NiCu3Al4 (P4/mmm)

The starting structure is that of AlCu (Pm-3m), with 1/4 of the Cu replaced by Ni in one ordered arrangement.

Method
Structure relaxed by PBEsol in the program VASP. Relaxed separately: the machine-learned potential PET-OMat-S.

Computing times, on virtual CPUs of a shared server
Method | k-points | One run
PBEsol (VASP) | 12×12×3 | 78 s on 1 CPU
SCAN (VASP) | 12×12×3 | 6 min on 2 CPUs
PET-OMat-S | n/a | under 1 s on 1 CPU
One run is the wall time to compute the 8-atom cell from scratch, at fixed geometry with those k-points, plus any analysis of its bands, orbitals and charges, which differs between methods.

The density of states is a broadened average over interpolated bands, and can be 20% or more from the value at the Fermi level itself. The properties listed below are for a state with no moment on Ni.

Structure
data_NiCu3Al4
_symmetry_space_group_name_H-M 'P4/mmm'
_symmetry_Int_Tables_number 123
_cell_length_a 2.936
_cell_length_b 2.936
_cell_length_c 11.669
_cell_angle_alpha 90
_cell_angle_beta 90
_cell_angle_gamma 90
loop_
_atom_site_label
_atom_site_fract_x
_atom_site_fract_y
_atom_site_fract_z
Al1 0 0 0.3727
Al2 0 0 0.1175
Ni1 0.5 0.5 0
Cu1 0.5 0.5 0.5
Cu2 0.5 0.5 0.2468

Stability
At 0 K, PET-OMat-S finds no imaginary vibration in a supercell of 32 atoms.

Properties
Formation energy (eV/atom): PBEsol gives −0.316, PET-OMat-S gives −0.304
Volume per atom (Å³): PBEsol gives 12.57, PET-OMat-S gives 12.87
Bulk modulus (GPa): PET-OMat-S gives 127
Density of states at E_F (states/eV per atom): PBEsol gives 0.23

It has no band gap in PBEsol. The force field EAM has no result, as it relaxes the parent to another structure.